Relaxed structures: Ga3As2Sb

The amount of Be in Ga3As2Sb was varied, by putting it in place of one Ga atom (site 2 of 6) in cells of 36, 24 and 12 atoms. In each cell the atoms and the lattice relaxed.

Ga3As2Sb (Cm), relaxed in PBEsol (VASP):
{"group": "Cm", "cell": {"a": 13.606, "b": 4.118, "c": 11.605, "beta": 115.1}, "sites": [["As", "2a", 0.0001, 0.5, 0.3802], ["As", "2a", 0.1648, 0, 0.6974], ["As", "2a", 0.1686, 0, 0.22], ["As", "2a", 0.331, 0.5, 0.5365], ["Ga", "2a", 0.0122, 0, 0.0127], ["Ga", "2a", 0.1637, 0.5, 0.3365], ["Ga", "2a", 0.1695, 0.5, 0.8182], ["Ga", "2a", 0.3257, 0, 0.6531], ["Ga", "2a", 0.3327, 0, 0.1815], ["Ga", "2a", 0.4972, 0.5, 0.4981], ["Sb", "2a", 0.0009, 0.5, 0.8707], ["Sb", "2a", 0.3336, 0.5, 0.0451]]}

Be substituting for Ga (site 2 of 6) in Ga3As2Sb (Cm), 5.56% Be, relaxed in PBEsol (VASP):
36
Lattice="6.7663 -6.0903 -0.0136 6.7663 6.0903 -0.0136 -4.9421 0 10.5376" pbc="T T T"
Ga 6.859 -2.03 0.134
Ga 0.126 -0.045 0.119
Ga 6.893 2.076 0.105
Sb 4.274 -2.03 0.439
Sb 11.071 0.005 0.421
Sb 4.305 2.025 0.435
Ga 3.604 -4.062 1.933
Ga 10.369 -2.03 1.906
Ga 3.604 0.002 1.933
As 7.95 -2.03 2.311
As 1.19 0.005 2.317
As 7.956 2.025 2.303
Ga 7.331 4.06 3.548
Ga 7.335 -0.001 3.587
Ga 0.568 2.031 3.601
As 4.889 -4.068 4.01
As 4.889 0.007 4.01
As 4.893 4.06 4.002
Ga 10.976 -0.006 5.241
Ga 4.295 -2.03 5.282
Ga 4.209 2.036 5.255
As 1.845 -2.03 5.665
As 8.553 -0.124 5.717
As 1.787 2.154 5.731
Be 7.933 -2.03 6.817
Ga 7.949 1.988 6.837
Ga 1.182 0.042 6.851
As 5.724 -2.03 7.283
As -1.219 -0.002 7.342
As 5.547 2.032 7.329
Ga 5.044 -4.015 8.554
Ga 5.044 -0.045 8.554
Ga 4.953 4.06 8.594
Sb 2.372 4.06 8.997
Sb 2.493 -4.061 9.145
Sb 2.493 0.001 9.145

Be substituting for Ga (site 2 of 6) in Ga3As2Sb (Cm), 8.33% Be, relaxed in PBEsol (VASP):
24
Lattice="-6.7582 -2.0134 0.0093 0.0006 -8.0556 -0.0016 1.828 2.0158 10.5214" pbc="T T T"
Ga -6.636 -5.989 0.143
Ga -6.641 -2.064 0.144
Sb -2.459 -8.051 0.43
Sb -2.464 -4.027 0.422
Ga -3.156 -6.036 1.957
Ga -3.155 -2.014 1.952
As -5.566 -6.034 2.336
As -5.566 -2.017 2.323
Ga 0.574 -6.046 3.609
Ga 0.578 -2.007 3.615
As -1.874 -6.045 4.028
As -1.863 -2.008 4.017
Ga -2.524 -8.062 5.31
Ga -2.552 -4.021 5.271
As -4.956 -8.17 5.746
As -4.968 -3.913 5.75
Ga -5.57 -6.044 6.832
Be 1.161 0.001 6.835
As -1.209 -4.021 7.336
As -1.049 -0.009 7.285
Ga -1.726 -6.088 8.552
Ga -1.779 -1.967 8.564
Sb -4.361 -2.005 8.986
Sb -4.274 -6.043 9.14

Be substituting for Ga (site 2 of 6) in Ga3As2Sb (Cm), 16.7% Be, relaxed in PBEsol (VASP) (doubtful):
12
Lattice="0 -4.006 0 -6.7 2.003 0.0025 -1.8235 2.003 -10.4233" pbc="T T T"
Ga -8.379 0 -10.323
Sb -4.268 2.003 -10.017
Ga -4.951 0 -8.476
As -7.354 0 -8.112
Ga -1.242 0 -6.788
As -3.683 0 -6.409
Ga -4.373 2.003 -5.141
As -6.778 2.003 -4.63
Be -7.34 0 -3.706
As -2.848 -2.003 -3.202
Ga -3.541 0 -1.989
Sb -6.128 0 -1.546
